Relaxed structures: CuGaO2

In CuGaO2, every Cu atom was replaced by Li or Na. Each began in the structure of CuGaO2, and the atoms and the lattice relaxed within its symmetry.

CuGaO2 (R-3m), relaxed in r2SCAN-L (VASP):
{"group": "R-3m", "cell": {"a": 2.983, "c": 17.238}, "sites": [["Cu", "3a", 0, 0, 0], ["Ga", "3b", 0, 0, 0.5], ["O", "6c", 0, 0, 0.108]]}

LiGaO2 (R-3m), unstable to distortion according to a learned potential, relaxed in r2SCAN-L (VASP):
{"group": "R-3m", "cell": {"a": 2.998, "c": 16.71}, "sites": [["Ga", "3b", 0, 0, 0.5], ["Li", "3a", 0, 0, 0], ["O", "6c", 0, 0, 0.105]]}

NaGaO2 (R-3m), unstable to distortion according to a learned potential, relaxed in r2SCAN-L (VASP):
{"group": "R-3m", "cell": {"a": 3.031, "c": 18.668}, "sites": [["Ga", "3b", 0, 0, 0.5], ["Na", "3a", 0, 0, 0], ["O", "6c", 0, 0, 0.112]]}

NaGaO2 (R-3m), held on the lattice of CuGaO2, relaxed in HSE06 (VASP):
{"group": "R-3m", "cell": {"a": 2.984, "c": 17.175}, "sites": [["Ga", "3b", 0, 0, 0.5], ["Na", "3a", 0, 0, 0], ["O", "6c", 0, 0, 0.1121]]}

NaGaO2 (R-3m), held on the lattice of CuGaO2, relaxed in PBEsol (VASP):
{"group": "R-3m", "cell": {"a": 2.974, "c": 17.143}, "sites": [["Ga", "3b", 0, 0, 0.5], ["Na", "3a", 0, 0, 0], ["O", "6c", 0, 0, 0.112]]}

NaGaO2 (R-3m), held on the lattice of CuGaO2, relaxed in r2SCAN (VASP):
{"group": "R-3m", "cell": {"a": 2.974, "c": 17.195}, "sites": [["Ga", "3b", 0, 0, 0.5], ["Na", "3a", 0, 0, 0], ["O", "6c", 0, 0, 0.1119]]}

NaGaO2 (R-3m), held on the lattice of CuGaO2, relaxed in r2SCAN-L (VASP):
{"group": "R-3m", "cell": {"a": 2.983, "c": 17.238}, "sites": [["Ga", "3b", 0, 0, 0.5], ["Na", "3a", 0, 0, 0], ["O", "6c", 0, 0, 0.1119]]}
